Relaxed structures: Sc2InAl2N5

In Sc2InAl2N5, one In atom in 4 was replaced by Zn, Ge or Pb. All runs used one cell of 40 atoms, in which the atoms and the lattice relaxed.

Zn substituting for In in Sc2InAl2N5 (R3m), 1 in 4, relaxed in PBEsol:
{"group": "R3m", "cell": {"a": 6.134, "c": 37.536}, "sites": [["Al", "3a", 0, 0, 0.0967], ["Al", "3a", 0, 0, 0.7025], ["Al", "9b", 0.0002, 0.5001, 0.702], ["Al", "9b", 0.0059, 0.503, 0.0976], ["In", "9b", 0.1669, 0.3337, 0.8301], ["N", "3a", 0, 0, 0.005], ["N", "3a", 0, 0, 0.2009], ["N", "3a", 0, 0, 0.3989], ["N", "3a", 0, 0, 0.6025], ["N", "3a", 0, 0, 0.7917], ["N", "9b", 0.0003, 0.5002, 0.6025], ["N", "9b", 0.0005, 0.5002, 0.0052], ["N", "9b", 0.0021, 0.5011, 0.2006], ["N", "9b", 0.1669, 0.3338, 0.732], ["N", "9b", 0.1671, 0.3341, 0.1255], ["Sc", "3a", 0, 0, 0.3037], ["Sc", "3a", 0, 0, 0.9006], ["Sc", "9b", 0.0002, 0.5001, 0.3039], ["Sc", "9b", 0.1676, 0.3352, 0.2335], ["Zn", "3a", 0, 0, 0.4992]]}

Ge substituting for In in Sc2InAl2N5 (R3m), 1 in 4, relaxed in PBEsol:
40
Lattice="6.1243 0.0026 -0.0135 -3.0644 -5.3076 0 0.026 -3.5534 -12.5271" pbc="T T T"
In -1.494 -6.242 -12.394
In 1.574 -6.217 -12.396
In 0.062 -3.547 -12.394
N 1.349 -8.051 -11.14
N 3.05 -5.105 -11.14
N -0.001 -5.307 -10.975
N -1.606 -7.919 -10.944
Al -0.008 -7.096 -9.919
Al 1.545 -4.407 -9.919
Al 4.572 -4.409 -9.929
Al 3.132 -7.117 -9.777
N 1.586 -6.224 -8.822
N 3.049 -3.53 -8.751
N -1.542 -6.165 -8.75
N -0.028 -3.544 -8.75
Al -0.025 -5.294 -7.572
Al 3.066 -5.3 -7.574
Al 4.591 -2.66 -7.574
Al 1.56 -2.67 -7.542
N 0.007 -7.074 -6.492
N 3.07 -7.081 -6.483
N 1.533 -4.431 -6.492
N 4.591 -4.42 -6.476
Sc 1.539 -6.197 -5.15
Sc -1.526 -6.197 -5.135
Sc 0.007 -3.542 -5.135
Sc 3.074 -3.544 -5.139
N 0.011 -5.314 -3.847
N 3.072 -5.328 -3.827
N 1.53 -2.653 -3.819
N 4.618 -2.651 -3.827
Sc -1.523 -4.429 -2.552
Sc 1.548 -4.426 -2.565
Sc 3.075 -1.783 -2.565
Sc 0.011 -1.776 -2.527
N 3.074 -3.544 -1.279
N 0.015 -3.667 -1.16
N 4.547 -0.856 -1.187
N 1.651 -0.834 -1.16
Ge 3.161 -0.057 -0.016

Pb substituting for In in Sc2InAl2N5 (R3m), 1 in 4, relaxed in PBEsol:
{"group": "R3m", "cell": {"a": 6.166, "c": 37.94}, "sites": [["Al", "3a", 0, 0, 0.4048], ["Al", "3a", 0, 0, 0.7991], ["Al", "9b", 0.0012, 0.5006, 0.799], ["Al", "9b", 0.0023, 0.5012, 0.4046], ["In", "9b", 0.0005, 0.5002, 0.0028], ["N", "3a", 0, 0, 0.101], ["N", "3a", 0, 0, 0.2996], ["N", "3a", 0, 0, 0.4944], ["N", "3a", 0, 0, 0.7075], ["N", "3a", 0, 0, 0.8973], ["N", "9b", 0, 0.5, 0.897], ["N", "9b", 0.0002, 0.5001, 0.4944], ["N", "9b", 0.0024, 0.5012, 0.2986], ["N", "9b", 0.1672, 0.3344, 0.4343], ["N", "9b", 0.169, 0.338, 0.0421], ["Pb", "3a", 0, 0, 0.0029], ["Sc", "3a", 0, 0, 0.1963], ["Sc", "3a", 0, 0, 0.5979], ["Sc", "9b", 0.0003, 0.5001, 0.1961], ["Sc", "9b", 0.1672, 0.3344, 0.931]]}
